Relaxed structures: SnCdSeTe

One point defect at a time was put into SnCdSeTe: Se vacancy; Te vacancy; Sn vacancy. The perfect cell has 28 atoms. Its lattice was held, and the atoms relaxed.

SnCdSeTe (R3m), relaxed in r2SCAN (VASP):
{"group": "R3m", "cell": {"a": 4.296, "c": 20.78}, "sites": [["Cd", "3a", 0, 0, 0.5079], ["Se", "3a", 0, 0, 0.2433], ["Sn", "3a", 0, 0, 0.9958], ["Te", "3a", 0, 0, 0.753]]}

A neutral Se vacancy in SnCdSeTe (R3m), 28-atom cell, relaxed in r2SCAN (VASP):
{"group": "R3", "cell": {"a": 11.367, "c": 20.78}, "sites": [["Cd", "3a", 0, 0, 0.0598], ["Cd", "9b", 0.0306, 0.8004, 0.7249], ["Cd", "9b", 0.1312, 0.4101, 0.0713], ["Se", "9b", 0.0638, 0.8257, 0.9959], ["Se", "9b", 0.136, 0.4492, 0.3234], ["Sn", "3a", 0, 0, 0.5769], ["Sn", "9b", 0.0475, 0.8544, 0.2541], ["Sn", "9b", 0.1489, 0.4334, 0.5738], ["Te", "3a", 0, 0, 0.815], ["Te", "9b", 0.0587, 0.8185, 0.4706], ["Te", "9b", 0.1572, 0.4312, 0.8265]]}

A neutral Se vacancy in SnCdSeTe (R3m), 28-atom cell, relaxed in PBEsol (VASP):
{"group": "R3", "cell": {"a": 11.246, "c": 20.412}, "sites": [["Cd", "3a", 0, 0, 0.2219], ["Cd", "9b", 0.0417, 0.2418, 0.8853], ["Cd", "9b", 0.1403, 0.7126, 0.2225], ["Se", "9b", 0.0457, 0.2344, 0.6278], ["Se", "9b", 0.1465, 0.719, 0.9606], ["Sn", "3a", 0, 0, 0.7101], ["Sn", "9b", 0.0511, 0.2379, 0.3772], ["Sn", "9b", 0.16, 0.7123, 0.7034], ["Te", "3a", 0, 0, 0.4696], ["Te", "9b", 0.0527, 0.2385, 0.1339], ["Te", "9b", 0.1364, 0.7049, 0.4694]]}

A neutral Te vacancy in SnCdSeTe (R3m), 28-atom cell, relaxed in r2SCAN (VASP):
{"group": "R3", "cell": {"a": 11.367, "c": 20.78}, "sites": [["Cd", "3a", 0, 0, 0.5019], ["Cd", "9b", 0.051, 0.8017, 0.1537], ["Cd", "9b", 0.139, 0.4315, 0.4964], ["Se", "3a", 0, 0, 0.7559], ["Se", "9b", 0.0564, 0.8217, 0.4204], ["Se", "9b", 0.1527, 0.4351, 0.7625], ["Sn", "3a", 0, 0, 0.0053], ["Sn", "9b", 0.0529, 0.8148, 0.672], ["Sn", "9b", 0.1841, 0.4738, 0.9985], ["Te", "9b", 0.0418, 0.8035, 0.9127], ["Te", "9b", 0.1448, 0.4217, 0.2474]]}

A neutral Te vacancy in SnCdSeTe (R3m), 28-atom cell, relaxed in PBEsol (VASP):
{"group": "R3", "cell": {"a": 11.246, "c": 20.412}, "sites": [["Cd", "3a", 0, 0, 0.5002], ["Cd", "9b", 0.0446, 0.2384, 0.1704], ["Cd", "9b", 0.1347, 0.7134, 0.5124], ["Se", "3a", 0, 0, 0.2434], ["Se", "9b", 0.0453, 0.2315, 0.9068], ["Se", "9b", 0.1521, 0.7227, 0.2449], ["Sn", "3a", 0, 0, 0.9942], ["Sn", "9b", 0.0429, 0.1959, 0.6695], ["Sn", "9b", 0.1477, 0.7197, 0.9932], ["Te", "9b", 0.056, 0.2455, 0.4187], ["Te", "9b", 0.139, 0.7134, 0.7535]]}

A neutral Sn vacancy in SnCdSeTe (R3m), 28-atom cell, relaxed in r2SCAN (VASP):
{"group": "R3", "cell": {"a": 11.367, "c": 20.78}, "sites": [["Cd", "3a", 0, 0, 0.492], ["Cd", "9b", 0.0386, 0.8025, 0.162], ["Cd", "9b", 0.1406, 0.4281, 0.4911], ["Se", "3a", 0, 0, 0.7576], ["Se", "9b", 0.0406, 0.8073, 0.4224], ["Se", "9b", 0.127, 0.4213, 0.7549], ["Sn", "9b", 0.0558, 0.8097, 0.6708], ["Sn", "9b", 0.1416, 0.419, 0.0037], ["Te", "3a", 0, 0, 0.242], ["Te", "9b", 0.0457, 0.8069, 0.9132], ["Te", "9b", 0.1425, 0.4321, 0.2496]]}

A neutral Sn vacancy in SnCdSeTe (R3m), 28-atom cell, relaxed in PBEsol (VASP):
{"group": "R3", "cell": {"a": 11.246, "c": 20.412}, "sites": [["Cd", "3a", 0, 0, 0.5074], ["Cd", "9b", 0.0442, 0.2391, 0.1741], ["Cd", "9b", 0.135, 0.705, 0.5049], ["Se", "3a", 0, 0, 0.2438], ["Se", "9b", 0.0391, 0.2424, 0.9108], ["Se", "9b", 0.1436, 0.7114, 0.246], ["Sn", "9b", 0.054, 0.2445, 0.6631], ["Sn", "9b", 0.1441, 0.7222, 0.9943], ["Te", "3a", 0, 0, 0.7563], ["Te", "9b", 0.0466, 0.2351, 0.418], ["Te", "9b", 0.1405, 0.7104, 0.7546]]}
